Relaxed structures from a DFT study of I on Te's site in GeTe (R3m)

They can include metastable forms and reference structures, such as a clean host or a free molecule. Learned potentials proposed many of the starting structures, and made any amorphous part.

A periodic cell (Ge25ITe24, charge +1), relaxed in r2SCAN+rVV10:
50
Lattice="0 0 -10.8076 10.4285 6.0209 -3.6025 0 -12.0418 -3.6025" pbc="T T T"
Ge 8.192 -4.741 -14.59
Ge 10.411 -1.276 -14.487
Te 0.015 -9.62 -12.953
Te 6.277 -5.993 -12.979
Te 8.351 -2.396 -12.963
Te 2.101 -6.007 -12.943
Te 4.198 -2.402 -12.937
Te 6.269 1.21 -12.934
Te 8.349 4.817 -12.942
Ge 10.413 3.446 -10.983
Ge 4.149 -7.212 -10.861
Ge 2.072 -3.635 -10.858
Ge 4.16 -0.019 -10.866
Ge 8.307 -0.011 -10.86
Ge 6.305 3.639 -10.89
Ge 8.294 -7.248 -10.822
Ge 6.258 -3.631 -10.83
Ge 10.404 -3.565 -10.795
I 0.036 -12.019 -9.414
Te 2.124 -8.423 -9.372
Te 0.012 -4.828 -9.358
Te 8.374 2.415 -9.37
Te 4.196 -4.807 -9.34
Te 8.359 -4.81 -9.319
Te 2.103 -1.198 -9.348
Te 6.279 -1.196 -9.335
Te 4.202 2.425 -9.344
Ge 2.267 1.309 -7.424
Ge 6.226 -6.05 -7.263
Ge 2.085 -6.033 -7.253
Ge 4.101 -2.39 -7.287
Ge 8.316 -2.414 -7.256
Ge 6.261 1.176 -7.257
Ge 10.413 1.217 -7.228
Te 2.1 -3.606 -5.76
Te 6.255 -3.599 -5.756
Te 4.201 0.026 -5.773
Te 0.022 -7.201 -5.726
Te 4.18 -7.218 -5.731
Te 8.37 0.013 -5.738
Te 6.276 3.624 -5.733
Ge 2.06 -8.432 -3.666
Ge 4.139 -4.843 -3.661
Ge 6.242 -1.198 -3.653
Ge 8.304 2.394 -3.662
Ge 2.109 -1.243 -3.593
Ge 4.138 2.389 -3.627
Ge 10.402 6.006 -3.645
Te 0.011 -2.394 -2.116
Te 2.102 1.213 -2.111

A periodic cell (Ge25ITe24, charge -1), relaxed in r2SCAN+rVV10:
50
Lattice="0 0 -10.8076 10.4285 6.0209 -3.6025 0 -12.0418 -3.6025" pbc="T T T"
Ge 8.211 -4.748 -14.627
Te 2.115 -6.004 -12.952
Te 8.375 -2.397 -12.971
Te 0.014 -9.642 -12.913
Te 6.267 -6.026 -12.927
Te 4.206 -2.387 -12.943
Te 6.254 1.225 -12.914
Te 8.318 4.802 -12.873
Ge 10.421 3.468 -11.033
Ge 6.342 3.662 -11.006
Ge 0.018 -7.296 -10.899
Ge 4.2 -7.217 -10.92
Ge 2.087 -3.599 -10.875
Ge 4.174 0.04 -10.906
Ge 8.317 0.027 -10.868
Ge 6.29 -3.639 -10.85
Te 0.024 -4.803 -9.361
Te 2.121 -8.432 -9.329
Te 4.212 -4.805 -9.346
Te 8.371 -4.824 -9.309
Te 2.085 -1.193 -9.306
Te 6.283 -1.184 -9.345
Te 4.169 2.404 -9.279
Te 8.334 2.42 -9.315
I 10.388 5.994 -9.333
Ge 2.276 1.31 -7.454
Ge 0.045 -9.579 -7.262
Ge 6.288 -6.052 -7.308
Ge 2.115 -6.033 -7.278
Ge 8.349 -2.415 -7.269
Ge 4.116 -2.35 -7.296
Ge 6.282 1.224 -7.324
Ge 8.275 4.777 -7.271
Ge 10.417 1.254 -7.25
Te 2.109 -3.588 -5.763
Te 6.28 -3.601 -5.756
Te 0.04 -7.204 -5.739
Te 4.187 -7.234 -5.716
Te 4.183 0.028 -5.715
Te 8.37 0.029 -5.742
Te 6.23 3.595 -5.667
Ge 2.116 -8.449 -3.694
Ge 4.175 -4.849 -3.666
Ge 2.159 -1.189 -3.664
Ge 6.256 -1.164 -3.674
Ge 4.167 2.405 -3.718
Ge 8.336 2.452 -3.712
Te 0.002 -2.381 -2.1
Te 2.069 1.194 -2.038
Ge 0.039 0.019 -0.158

A periodic cell (Ge25ITe24, atomic moments summing to 0.5 μB), relaxed in r2SCAN+rVV10:
50
Lattice="0 0 -10.8076 10.4285 6.0209 -3.6025 0 -12.0418 -3.6025" pbc="T T T"
Ge 8.2 -4.754 -14.595
Ge 10.422 -1.281 -14.49
Te 6.269 -6.015 -12.954
Te 8.36 -2.4 -12.958
Te 0.02 -9.634 -12.932
Te 4.187 -9.623 -12.905
Te 2.102 -6.007 -12.942
I 10.412 -6.028 -12.933
Te 4.201 -2.397 -12.935
Te 6.264 1.22 -12.923
Te 8.331 4.808 -12.906
Ge 2.261 -10.734 -11.046
Ge 10.407 3.459 -10.99
Ge 6.315 3.644 -10.966
Ge 8.285 -7.254 -10.852
Ge 4.156 -7.228 -10.878
Ge 2.073 -3.62 -10.861
Ge 4.167 0.01 -10.884
Ge 8.308 0.001 -10.859
Ge 6.267 -3.639 -10.838
Ge 10.425 -3.562 -10.825
Te 0.012 -4.819 -9.355
Te 2.111 -8.432 -9.337
Te 6.246 -8.434 -9.297
Te 4.199 -4.808 -9.339
Te 8.359 -4.822 -9.306
Te 2.094 -1.188 -9.33
Te 6.278 -1.194 -9.333
Te 8.353 2.418 -9.346
Ge 6.253 -6.054 -7.295
Ge 2.092 -6.038 -7.261
Ge 4.101 -2.38 -7.29
Ge 8.33 -2.423 -7.258
Ge 6.252 1.189 -7.273
Ge 10.41 1.23 -7.238
Te 2.102 -3.599 -5.754
Te 6.262 -3.601 -5.751
Te 0.026 -7.201 -5.726
Te 4.186 -7.227 -5.72
Te 4.183 0.02 -5.739
Te 8.369 0.016 -5.737
Ge 2.09 -8.441 -3.683
Ge 4.153 -4.848 -3.661
Ge 6.242 -1.19 -3.66
Ge 4.146 2.392 -3.663
Ge 8.314 2.419 -3.696
Ge 10.416 6.014 -3.694
Ge 2.123 -1.226 -3.625
Te 0.001 -2.386 -2.104
Te 2.085 1.205 -2.075

A periodic cell (Ge50ITe49, charge +1), relaxed in r2SCAN+rVV10:
100
Lattice="10.4285 -6.0209 -7.205 0 12.0418 -7.205 10.4285 6.0209 7.205" pbc="T T T"
Ge 10.439 3.381 -11.012
Ge 8.132 7.285 -11.002
Ge 12.73 7.277 -10.991
I 10.43 6.124 -9.496
Te 10.433 -1.154 -9.384
Te 8.35 2.456 -9.427
Te 12.512 2.454 -9.428
Te 6.225 6.09 -9.418
Te 14.641 6.089 -9.412
Te 4.168 9.702 -9.382
Te 8.326 9.703 -9.413
Te 12.538 9.701 -9.411
Te 16.7 9.699 -9.38
Ge 10.442 1.163 -7.264
Ge 8.329 4.767 -7.251
Ge 12.549 4.772 -7.257
Ge 6.279 8.385 -7.252
Ge 4.187 11.976 -7.272
Ge 16.691 11.976 -7.275
Ge 14.601 8.389 -7.247
Ge 10.443 8.465 -7.196
Te 10.43 -3.545 -5.805
Te 8.354 0.067 -5.792
Te 12.518 0.064 -5.79
Te 6.265 3.672 -5.786
Te 10.433 3.68 -5.801
Te 14.6 3.675 -5.787
Te 4.183 7.283 -5.785
Te 8.35 7.291 -5.767
Te 12.521 7.291 -5.765
Te 16.682 7.283 -5.78
Te 2.096 10.903 -5.789
Te 6.267 10.899 -5.787
Te 10.431 10.918 -5.773
Te 14.598 10.905 -5.787
Te 18.769 10.902 -5.79
Ge 10.438 -1.256 -3.679
Ge 6.252 -1.218 -3.652
Ge 12.521 2.349 -3.662
Ge 8.353 2.351 -3.663
Ge 2.101 5.954 -3.661
Ge 6.263 5.974 -3.657
Ge 14.613 5.971 -3.657
Ge 18.774 5.954 -3.658
Ge 4.189 9.574 -3.686
Ge 8.344 9.575 -3.655
Ge 12.537 9.576 -3.655
Ge 16.687 9.576 -3.685
Ge 6.313 13.201 -3.66
Ge 14.566 13.204 -3.656
Ge 14.628 -1.223 -3.649
Ge 4.183 2.365 -3.641
Ge 16.693 2.365 -3.643
Ge 10.437 5.954 -3.641
Ge 10.44 13.213 -3.614
Te 10.43 1.249 -2.19
Te 2.095 1.265 -2.168
Te 6.261 1.268 -2.176
Te 14.603 1.267 -2.177
Te 18.775 1.265 -2.168
Te 4.175 4.873 -2.174
Te 8.34 4.862 -2.172
Te 12.527 4.862 -2.172
Te 16.69 4.87 -2.177
Te 6.257 8.486 -2.183
Te 10.435 8.482 -2.179
Te 14.61 8.486 -2.181
Te 8.353 12.097 -2.159
Te 12.515 12.096 -2.157
Te 10.436 15.718 -2.17
Ge 8.346 -0.042 -0.057
Ge 12.53 -0.041 -0.058
Ge 2.086 3.582 -0.067
Ge 10.439 3.565 -0.067
Ge 18.788 3.583 -0.067
Ge 4.182 7.169 -0.059
Ge 8.359 7.163 -0.062
Ge 12.516 7.164 -0.061
Ge 16.699 7.174 -0.059
Ge 10.44 10.717 -0.071
Ge 8.332 14.397 -0.052
Ge 6.308 3.583 -0.036
Ge 14.564 3.592 -0.04
Ge 6.285 10.78 -0.045
Ge 14.598 10.782 -0.049
Ge 12.541 14.4 -0.049
Te 4.162 2.467 1.423
Te 8.361 2.466 1.42
Te 12.508 2.469 1.418
Te 16.701 2.468 1.423
Te 6.266 6.08 1.413
Te 10.432 6.071 1.414
Te 14.603 6.086 1.412
Te 8.35 9.668 1.42
Te 12.521 9.669 1.416
Te 10.428 13.28 1.409
Ge 8.357 4.777 3.561
Ge 12.525 4.779 3.559
Ge 10.438 8.374 3.559
Ge 10.438 5.98 7.153

A periodic cell (Ge50ITe49, atomic moments summing to 0.5 μB), relaxed in r2SCAN+rVV10:
100
Lattice="10.4285 -6.0209 -7.205 0 12.0418 -7.205 10.4285 6.0209 7.205" pbc="T T T"
Ge 8.141 7.279 -11.06
Ge 10.433 3.399 -11.008
Ge 12.702 7.257 -10.977
Te 10.43 -1.144 -9.378
Te 8.352 2.461 -9.421
Te 12.511 2.46 -9.423
Te 6.258 6.09 -9.407
I 10.486 6.093 -9.391
Te 14.636 6.088 -9.411
Te 4.176 9.691 -9.37
Te 8.351 9.68 -9.378
Te 12.534 9.699 -9.403
Te 16.69 9.704 -9.377
Ge 10.428 1.16 -7.263
Ge 8.326 4.77 -7.269
Ge 12.532 4.775 -7.28
Ge 6.292 8.364 -7.265
Ge 4.18 11.976 -7.261
Ge 10.432 8.448 -7.21
Ge 14.587 8.378 -7.246
Te 10.421 -3.547 -5.786
Te 8.347 0.062 -5.782
Te 12.511 0.066 -5.787
Te 6.265 3.673 -5.778
Te 10.442 3.684 -5.787
Te 4.187 7.282 -5.785
Te 8.364 7.28 -5.751
Te 16.681 7.284 -5.777
Te 2.084 10.908 -5.782
Te 6.27 10.895 -5.782
Te 10.435 10.914 -5.765
Te 14.595 10.9 -5.779
Te 18.753 10.92 -5.778
Te 14.602 3.665 -5.749
Te 12.52 7.284 -5.747
Ge 10.429 -1.268 -3.664
Ge 14.61 -1.222 -3.651
Ge 8.347 2.338 -3.653
Ge 12.506 2.367 -3.68
Ge 16.663 2.378 -3.652
Ge 10.452 5.926 -3.676
Ge 14.584 5.949 -3.666
Ge 2.093 5.953 -3.657
Ge 18.761 5.951 -3.651
Ge 4.18 9.571 -3.69
Ge 16.686 9.576 -3.678
Ge 6.299 13.196 -3.667
Ge 6.266 -1.259 -3.642
Ge 4.181 2.347 -3.649
Ge 6.263 5.959 -3.649
Ge 8.35 9.57 -3.641
Ge 12.53 9.568 -3.644
Ge 10.434 13.212 -3.617
Ge 14.588 13.19 -3.645
Te 2.092 1.262 -2.171
Te 6.262 1.259 -2.169
Te 10.432 1.257 -2.186
Te 14.598 1.279 -2.166
Te 18.762 1.272 -2.161
Te 4.172 4.869 -2.17
Te 8.347 4.866 -2.18
Te 16.679 4.872 -2.161
Te 6.254 8.489 -2.181
Te 10.435 8.467 -2.173
Te 14.608 8.484 -2.177
Te 8.35 12.109 -2.155
Te 12.511 12.105 -2.151
Te 10.431 15.725 -2.176
Te 12.545 4.844 -2.136
Ge 8.345 -0.056 -0.067
Ge 12.524 -0.044 -0.054
Ge 16.664 -0.038 -0.078
Ge 2.066 3.571 -0.071
Ge 10.443 3.554 -0.054
Ge 14.563 3.582 -0.138
Ge 12.531 7.15 -0.05
Ge 4.173 7.17 -0.059
Ge 8.358 7.153 -0.065
Ge 16.69 7.161 -0.056
Ge 10.439 10.703 -0.083
Ge 14.599 10.767 -0.057
Ge 8.321 14.404 -0.052
Ge 18.741 3.55 -0.049
Ge 6.299 3.578 -0.043
Ge 6.263 10.765 -0.034
Ge 12.533 14.391 -0.046
Te 4.153 2.475 1.431
Te 8.354 2.468 1.432
Te 12.53 2.47 1.406
Te 6.259 6.083 1.416
Te 10.437 6.071 1.427
Te 14.615 6.065 1.425
Te 8.35 9.669 1.421
Te 12.524 9.669 1.424
Te 10.424 13.285 1.423
Te 16.694 2.449 1.481
Ge 8.342 4.776 3.56
Ge 12.527 4.763 3.552
Ge 10.424 8.369 3.571
Ge 10.412 5.988 7.153

A periodic cell (Ge50ITe49, charge +1), relaxed in r2SCAN+rVV10:
100
Lattice="10.4285 -6.0209 -7.205 0 12.0418 -7.205 10.4285 6.0209 7.205" pbc="T T T"
Ge 10.436 3.388 -11.004
Ge 8.164 7.333 -10.987
Ge 12.71 7.334 -10.989
I 10.437 6.029 -9.487
Te 10.436 -1.204 -9.394
Te 8.35 2.392 -9.426
Te 12.522 2.393 -9.424
Te 6.243 6.037 -9.417
Te 14.629 6.036 -9.418
Te 4.17 9.646 -9.392
Te 8.331 9.648 -9.415
Te 12.541 9.648 -9.416
Te 16.701 9.648 -9.392
Ge 10.435 1.216 -7.255
Ge 6.269 8.433 -7.253
Ge 14.604 8.434 -7.253
Ge 8.315 4.808 -7.235
Ge 12.557 4.809 -7.234
Ge 10.436 8.485 -7.23
Te 10.436 -3.601 -5.794
Te 8.352 0.012 -5.791
Te 12.519 0.014 -5.79
Te 6.257 3.615 -5.787
Te 10.437 3.623 -5.786
Te 14.613 3.615 -5.787
Te 4.183 7.229 -5.791
Te 8.35 7.237 -5.785
Te 12.523 7.237 -5.784
Te 16.69 7.23 -5.79
Te 2.096 10.843 -5.793
Te 6.268 10.843 -5.791
Te 14.604 10.845 -5.792
Te 18.775 10.843 -5.795
Te 10.437 10.86 -5.777
Ge 6.249 -1.175 -3.651
Ge 10.436 -1.201 -3.669
Ge 14.622 -1.175 -3.653
Ge 8.354 2.404 -3.652
Ge 12.517 2.403 -3.651
Ge 2.11 5.999 -3.654
Ge 6.261 6.031 -3.651
Ge 14.61 6.03 -3.65
Ge 18.763 5.997 -3.656
Ge 4.183 9.633 -3.673
Ge 16.688 9.634 -3.672
Ge 6.295 13.254 -3.653
Ge 14.575 13.253 -3.652
Ge 4.176 2.412 -3.632
Ge 16.694 2.412 -3.633
Ge 10.437 6.022 -3.64
Ge 8.343 9.641 -3.647
Ge 12.527 9.641 -3.647
Ge 10.435 13.266 -3.625
Te 2.091 1.216 -2.178
Te 6.263 1.216 -2.18
Te 10.436 1.206 -2.191
Te 14.611 1.216 -2.18
Te 18.779 1.215 -2.18
Te 4.183 4.82 -2.178
Te 8.345 4.82 -2.184
Te 12.525 4.819 -2.182
Te 16.691 4.818 -2.179
Te 6.261 8.439 -2.191
Te 10.436 8.444 -2.177
Te 14.61 8.438 -2.191
Te 8.357 12.054 -2.177
Te 12.515 12.056 -2.176
Te 10.436 15.673 -2.173
Ge 4.183 -0.011 -0.057
Ge 16.689 -0.01 -0.058
Ge 2.079 3.628 -0.054
Ge 10.436 3.625 -0.058
Ge 18.793 3.628 -0.055
Ge 8.352 7.221 -0.058
Ge 12.515 7.22 -0.058
Ge 16.69 7.218 -0.05
Ge 10.437 10.77 -0.055
Ge 8.334 14.459 -0.055
Ge 12.538 14.459 -0.054
Ge 8.344 0.021 -0.046
Ge 12.528 0.019 -0.048
Ge 6.312 3.647 -0.047
Ge 14.559 3.646 -0.048
Ge 4.18 7.218 -0.05
Ge 6.277 10.843 -0.048
Ge 14.593 10.84 -0.049
Te 4.178 2.415 1.409
Te 8.36 2.423 1.415
Te 12.514 2.421 1.415
Te 16.694 2.416 1.41
Te 6.269 6.033 1.415
Te 10.434 6.026 1.404
Te 14.601 6.032 1.414
Te 8.351 9.624 1.411
Te 12.521 9.623 1.413
Te 10.438 13.249 1.41
Ge 8.356 4.829 3.563
Ge 12.516 4.83 3.563
Ge 10.435 8.432 3.561
Ge 10.436 6.026 7.163

A periodic cell (Ge25ITe24, charge +1), relaxed in HSE06:
50
Lattice="0 0 -10.8076 10.4285 6.0209 -3.6025 0 -12.0418 -3.6025" pbc="T T T"
Ge 8.171 -4.734 -14.588
Ge 10.412 -1.268 -14.478
Te 0.014 -9.618 -12.952
Te 4.19 -9.621 -12.953
Te 6.272 -5.994 -12.984
Te 8.35 -2.399 -12.971
Te 2.103 -6.008 -12.946
Te 4.197 -2.402 -12.939
Te 6.266 1.207 -12.94
Te 8.345 4.818 -12.948
Ge 10.413 3.424 -10.985
Ge 4.157 -7.207 -10.855
Ge 2.073 -3.634 -10.853
Ge 4.16 -0.018 -10.858
Ge 8.309 -0.014 -10.857
Ge 6.303 3.639 -10.88
Ge 6.255 -3.628 -10.822
Ge 10.408 -3.574 -10.8
Te 2.131 -8.414 -9.382
Te 0.012 -4.819 -9.362
Te 2.105 -1.2 -9.351
Te 8.374 2.41 -9.381
Te 4.194 -4.805 -9.343
Te 8.359 -4.807 -9.325
Te 6.279 -1.196 -9.343
Ge 2.286 1.32 -7.418
Ge 6.223 -6.046 -7.255
Ge 4.107 -2.39 -7.275
Ge 8.319 -2.41 -7.251
Ge 6.266 1.183 -7.253
Ge 2.083 -6.033 -7.246
Ge 10.408 -6.031 -7.239
Ge 10.414 1.21 -7.219
Ge 8.299 4.792 -7.215
Te 2.096 -3.609 -5.767
Te 6.261 -3.6 -5.759
I 0.021 0.011 -5.838
Te 4.206 0.031 -5.782
Te 0.018 -7.205 -5.734
Te 4.179 -7.219 -5.736
Te 8.365 0.012 -5.74
Te 6.273 3.623 -5.736
Ge 2.062 -8.43 -3.655
Ge 4.14 -4.837 -3.653
Ge 8.303 2.391 -3.652
Ge 2.108 -1.241 -3.596
Ge 6.243 -1.2 -3.644
Ge 4.142 2.391 -3.618
Te 0.016 -2.397 -2.119
Te 2.101 1.214 -2.114

A periodic cell (Ge25ITe24, net moment 1 μB), relaxed in HSE06:
50
Lattice="0 0 -10.8076 10.4285 6.0209 -3.6025 0 -12.0418 -3.6025" pbc="T T T"
Ge 8.182 -4.748 -14.588
Ge 10.423 -1.278 -14.48
Te 6.266 -6.016 -12.97
Te 8.356 -2.401 -12.968
Te 0.025 -9.627 -12.944
Te 4.17 -9.632 -12.897
Te 2.105 -6.007 -12.946
Te 4.197 -2.394 -12.941
Te 6.268 1.219 -12.936
Te 8.32 4.803 -12.902
Ge 10.406 3.44 -10.986
Ge 6.309 3.642 -10.966
Ge 4.157 -7.226 -10.864
Ge 2.074 -3.619 -10.851
Ge 4.17 0.017 -10.872
Ge 8.309 -0.002 -10.854
Ge 6.263 -3.639 -10.829
Te 2.113 -8.431 -9.351
Te 0.011 -4.81 -9.359
Te 8.352 2.416 -9.367
I 10.396 6.001 -9.35
Te 4.198 -4.808 -9.342
Te 8.358 -4.818 -9.314
Te 2.103 -1.185 -9.343
Te 6.279 -1.194 -9.342
Ge 2.277 1.315 -7.447
Ge 6.258 -6.053 -7.284
Ge 2.091 -6.04 -7.253
Ge 4.104 -2.377 -7.277
Ge 6.25 1.191 -7.262
Ge 0 -9.598 -7.226
Ge 8.333 -2.418 -7.248
Ge 10.409 1.224 -7.226
Ge 8.297 4.792 -7.243
Te 2.097 -3.602 -5.763
Te 6.268 -3.605 -5.756
Te 0.025 -7.209 -5.736
Te 4.188 -7.223 -5.731
Te 4.184 0.025 -5.749
Te 8.364 0.019 -5.74
Te 6.252 3.611 -5.703
Ge 2.099 -8.44 -3.668
Ge 4.151 -4.844 -3.65
Ge 6.242 -1.189 -3.651
Ge 8.315 2.424 -3.682
Ge 10.416 6.015 -3.686
Ge 2.117 -1.221 -3.624
Ge 4.153 2.397 -3.65
Te 0.006 -2.392 -2.109
Te 2.083 1.203 -2.081

A periodic cell (Ge25ITe24, charge -1), relaxed in HSE06:
50
Lattice="0 0 -10.8076 10.4285 6.0209 -3.6025 0 -12.0418 -3.6025" pbc="T T T"
Ge 8.207 -4.745 -14.622
Te 2.114 -6.008 -12.954
Te 8.367 -2.397 -12.978
Te 0.014 -9.644 -12.924
Te 6.264 -6.026 -12.941
Te 4.207 -2.385 -12.949
Te 6.254 1.226 -12.924
Te 8.316 4.797 -12.874
Ge 10.421 3.462 -11.026
Ge 6.353 3.664 -11.008
Ge 0.02 -7.307 -10.891
Ge 4.205 -7.211 -10.909
Ge 2.088 -3.595 -10.867
Ge 4.175 0.041 -10.895
Ge 8.316 0.026 -10.858
Ge 6.289 -3.638 -10.839
Te 0.021 -4.801 -9.369
Te 4.211 -4.806 -9.353
Te 2.129 -8.43 -9.338
Te 6.22 -8.449 -9.274
Te 8.372 -4.829 -9.322
Te 2.074 -1.191 -9.313
Te 6.285 -1.184 -9.349
Te 4.164 2.405 -9.28
Te 8.336 2.416 -9.325
I 10.376 5.988 -9.331
Ge 2.279 1.313 -7.448
Ge 0.048 -9.582 -7.255
Ge 6.294 -6.054 -7.297
Ge 2.117 -6.035 -7.266
Ge 8.356 -2.416 -7.263
Ge 4.109 -2.346 -7.288
Ge 6.289 1.232 -7.316
Ge 8.276 4.776 -7.266
Ge 10.42 1.251 -7.236
Te 2.103 -3.592 -5.773
Te 6.281 -3.599 -5.765
Te 0.037 -7.202 -5.748
Te 4.192 -7.237 -5.726
Te 4.188 0.035 -5.729
Te 8.37 0.026 -5.749
Ge 2.117 -8.448 -3.686
Ge 4.172 -4.846 -3.655
Ge 2.162 -1.185 -3.665
Ge 6.256 -1.161 -3.666
Ge 4.171 2.404 -3.709
Ge 8.335 2.459 -3.706
Te 0.003 -2.376 -2.112
Te 2.061 1.185 -2.038
Ge 0.039 0.021 -0.158

A periodic cell (Ge25ITe24, charge +1), relaxed in DD-RSH-CAM:
50
Lattice="0 0 -10.8076 10.4285 6.0209 -3.6025 0 -12.0418 -3.6025" pbc="T T T"
Ge 8.189 -4.74 -14.594
Ge 10.412 -1.275 -14.496
Te 6.273 -5.997 -12.971
Te 8.353 -2.396 -12.957
Te 0.015 -9.623 -12.948
Te 2.1 -6.005 -12.936
Te 4.197 -2.401 -12.928
Te 6.265 1.207 -12.928
Te 8.345 4.817 -12.937
Ge 10.415 3.447 -10.989
Ge 4.15 -7.208 -10.866
Ge 2.072 -3.633 -10.865
Ge 4.16 -0.017 -10.874
Ge 8.309 -0.011 -10.867
Ge 6.304 3.641 -10.897
Ge 8.297 -7.249 -10.828
Ge 6.258 -3.632 -10.838
Ge 10.408 -3.565 -10.804
I 0.034 -12.019 -9.407
Te 2.122 -8.422 -9.368
Te 0.011 -4.83 -9.351
Te 8.37 2.413 -9.366
Te 4.193 -4.804 -9.332
Te 8.358 -4.808 -9.313
Te 2.104 -1.198 -9.343
Te 6.277 -1.198 -9.333
Te 4.201 2.423 -9.337
Ge 2.27 1.308 -7.429
Ge 2.085 -6.033 -7.259
Ge 6.225 -6.049 -7.27
Ge 4.101 -2.386 -7.293
Ge 8.318 -2.408 -7.261
Ge 6.263 1.176 -7.263
Ge 4.14 -9.65 -7.236
Ge 10.411 1.214 -7.235
Te 2.101 -3.608 -5.752
Te 6.252 -3.598 -5.752
Te 4.201 0.026 -5.765
Te 0.02 -7.204 -5.719
Te 4.178 -7.219 -5.723
Te 8.366 0.014 -5.727
Te 6.276 3.622 -5.727
Ge 2.065 -8.429 -3.67
Ge 4.142 -4.84 -3.663
Ge 6.246 -1.2 -3.657
Ge 8.305 2.393 -3.666
Ge 10.405 6.005 -3.655
Ge 2.113 -1.244 -3.6
Te 0.014 -2.398 -2.111
Te 2.101 1.213 -2.108

A periodic cell (Ge25ITe24, net moment 1 μB), relaxed in DD-RSH-CAM:
50
Lattice="0 0 -10.8076 10.4285 6.0209 -3.6025 0 -12.0418 -3.6025" pbc="T T T"
Ge 8.197 -4.754 -14.599
Ge 10.423 -1.28 -14.499
Te 8.361 -2.4 -12.951
Te 0.019 -9.636 -12.927
Te 2.101 -6.005 -12.935
Te 6.265 -6.018 -12.946
I 10.41 -6.028 -12.926
Te 4.2 -2.397 -12.927
Te 6.261 1.217 -12.917
Te 8.327 4.808 -12.901
Ge 10.409 3.459 -10.995
Ge 6.314 3.646 -10.973
Ge 8.288 -7.255 -10.858
Ge 4.158 -7.224 -10.883
Ge 2.073 -3.618 -10.867
Ge 4.167 0.012 -10.893
Ge 8.31 0.001 -10.867
Ge 6.266 -3.64 -10.846
Te 2.11 -8.431 -9.333
Te 0.011 -4.821 -9.349
Te 4.195 -4.805 -9.33
Te 8.358 -4.819 -9.3
Te 2.095 -1.188 -9.325
Te 6.276 -1.195 -9.331
Te 4.186 2.416 -9.295
Te 8.348 2.416 -9.343
Ge 2.264 1.307 -7.448
Ge 6.251 -6.052 -7.302
Ge 2.092 -6.039 -7.267
Ge 4.102 -2.376 -7.296
Ge 8.331 -2.416 -7.263
Ge 6.254 1.189 -7.28
Ge 0 -9.583 -7.232
Ge 10.408 1.227 -7.244
Te 0.024 -7.204 -5.719
Te 4.185 -7.228 -5.712
Te 2.103 -3.602 -5.746
Te 6.259 -3.6 -5.747
Te 4.183 0.02 -5.731
Te 8.365 0.017 -5.726
Te 6.245 3.606 -5.689
Ge 2.095 -8.439 -3.686
Ge 4.156 -4.845 -3.664
Ge 6.245 -1.191 -3.664
Ge 4.149 2.395 -3.67
Ge 8.314 2.418 -3.7
Ge 10.419 6.013 -3.704
Ge 2.127 -1.226 -3.632
Te 0.004 -2.39 -2.099
Te 2.084 1.204 -2.071

A periodic cell (Ge25ITe24, charge -1), relaxed in DD-RSH-CAM:
50
Lattice="0 0 -10.8076 10.4285 6.0209 -3.6025 0 -12.0418 -3.6025" pbc="T T T"
Ge 6.341 -8.378 -14.615
Ge 8.209 -4.748 -14.631
Te 8.377 -2.397 -12.964
Te 0.013 -9.645 -12.908
Te 2.115 -6.002 -12.945
Te 6.263 -6.03 -12.919
Te 4.206 -2.387 -12.934
Te 6.25 1.222 -12.908
Te 8.314 4.801 -12.868
Ge 10.423 3.469 -11.038
Ge 0.019 -7.295 -10.908
Ge 4.201 -7.213 -10.925
Ge 2.086 -3.597 -10.882
Ge 6.29 -3.639 -10.857
Ge 4.174 0.042 -10.915
Ge 8.319 0.027 -10.876
Te 0.023 -4.805 -9.354
Te 2.119 -8.431 -9.325
Te 4.208 -4.802 -9.338
Te 8.37 -4.822 -9.303
Te 2.087 -1.192 -9.301
Te 6.282 -1.185 -9.343
Te 4.168 2.401 -9.271
Te 8.329 2.418 -9.312
I 10.386 5.994 -9.326
Ge 2.279 1.309 -7.459
Ge 0.048 -9.579 -7.272
Ge 4.17 -9.633 -7.327
Ge 6.286 -6.051 -7.315
Ge 2.115 -6.033 -7.284
Ge 8.35 -2.409 -7.275
Ge 4.117 -2.345 -7.302
Ge 6.283 1.224 -7.331
Ge 10.415 1.25 -7.256
Ge 8.278 4.776 -7.277
Te 2.11 -3.591 -5.755
Te 6.277 -3.6 -5.752
Te 0.038 -7.207 -5.732
Te 4.186 -7.235 -5.708
Te 4.183 0.029 -5.707
Te 8.365 0.03 -5.731
Te 6.23 3.593 -5.661
Ge 2.12 -8.447 -3.697
Ge 4.178 -4.846 -3.669
Ge 2.164 -1.19 -3.671
Ge 6.26 -1.166 -3.679
Ge 8.337 2.45 -3.715
Te 0.005 -2.385 -2.095
Te 2.068 1.193 -2.035
Ge 0.043 0.018 -0.168
